Relaxed structures: EuPd2Ge2

Hydrostatic pressure was applied to EuPd2Ge2. The atoms and the lattice relaxed at each pressure.

EuPd2Ge2 (P4/nmm), at 4 GPa, spin-polarized, relaxed in PBE (VASP):
{"group": "P4/nmm", "origin": 2, "cell": {"a": 4.298, "c": 10.194}, "sites": [["Eu", "2c", 0.25, 0.25, 0.2534], ["Ge", "2b", 0.25, 0.75, 0.5], ["Ge", "2c", 0.25, 0.25, 0.8712], ["Pd", "2a", 0.25, 0.75, 0], ["Pd", "2c", 0.25, 0.25, 0.6301]]}

EuPd2Ge2 (P4/nmm), at 8 GPa, spin-polarized, relaxed in PBE (VASP):
{"group": "P4/nmm", "origin": 2, "cell": {"a": 4.241, "c": 10.138}, "sites": [["Eu", "2c", 0.25, 0.25, 0.2534], ["Ge", "2b", 0.25, 0.75, 0.5], ["Ge", "2c", 0.25, 0.25, 0.8699], ["Pd", "2a", 0.25, 0.75, 0], ["Pd", "2c", 0.25, 0.25, 0.6307]]}

EuPd2Ge2 (P4/nmm), at 12 GPa, spin-polarized, relaxed in PBE (VASP):
{"group": "P4/nmm", "origin": 2, "cell": {"a": 4.188, "c": 10.098}, "sites": [["Eu", "2c", 0.25, 0.25, 0.2534], ["Ge", "2b", 0.25, 0.75, 0.5], ["Ge", "2c", 0.25, 0.25, 0.8687], ["Pd", "2a", 0.25, 0.75, 0], ["Pd", "2c", 0.25, 0.25, 0.6312]]}
